Crystal record: LiBiTeO6 (Imma)

LiBiTeO6 was modelled from LiSbWO6 (Imma) by replacing Sb by Bi, then replacing W by Te.

Structure relaxed by r2SCAN in our DFT code. Also run on that structure: the hybrid HSE06@PBE (GPAW). Relaxed separately: PBEsol (our DFT code).

Computing times, on virtual CPUs of a shared Intel Xeon (Granite Rapids) server
Method | k-points | One run
r2SCAN (our DFT code) | 4×4×4 | 71 s on 2 CPUs
r2SCAN (VASP) | 4×4×4 | not given
PBEsol (our DFT code) | 4×4×4 | 2.1 min on 1 CPU
r2SCAN+rVV10 (our DFT code) | 4×4×4 | 1.9 min on 1 CPU
HSE06@PBE (GPAW) | 2×2×2 | not given
One run is the wall time to compute the 18-atom cell from scratch, at fixed geometry with those k-points, plus any analysis of its bands, orbitals and charges, which differs between methods.

A machine-learned potential finds that this structure, once disturbed, distorts and gains at least 17 meV per atom. Spin-orbit coupling is left out of the properties listed below, though the crystal holds Bi and Te.

The crystal is orthorhombic (Imma). Its primitive cell in extended XYZ format, in Å:
18
Lattice="-3.6402 3.6701 5.1931 3.6402 -3.6701 5.1931 3.6402 3.6701 -5.1931" pbc="T T T"
Li 0 0 5.193
Li 3.64 0 0
O 1.413 3.387 -1.254
O 0 1.835 6.762
O 3.64 1.835 -1.568
O 2.227 0.283 6.447
O 1.413 3.953 1.254
O 5.868 -0.283 1.254
O -2.227 3.953 3.939
O 2.227 -0.283 3.939
O 3.64 1.835 4.617
O 1.413 -0.283 1.254
O 2.227 3.953 3.939
O 0 1.835 0.576
Bi 1.82 1.835 -2.597
Bi 1.82 -1.835 2.597
Te 0 3.67 0
Te 0 0 0

At 0 K, the machine-learned potential PET-MAD-S 1.6+D3(BJ) finds it unstable, with imaginary vibration at the zone centre (down to 218i cm⁻¹).

Property | r2SCAN | HSE06@PBE | PBEsol
Band gap (eV) | 0.78 | 1.68 | 0.32
Formation energy (eV/atom) | −1.089 | n/a | −1.047
Volume per atom (Å³) | 15.42 | n/a | 15.50
Harmonic-mean electron mass (m_e) | 0.367 | n/a | 0.375

In r2SCAN the gap is indirect; the valence edge is mainly O p.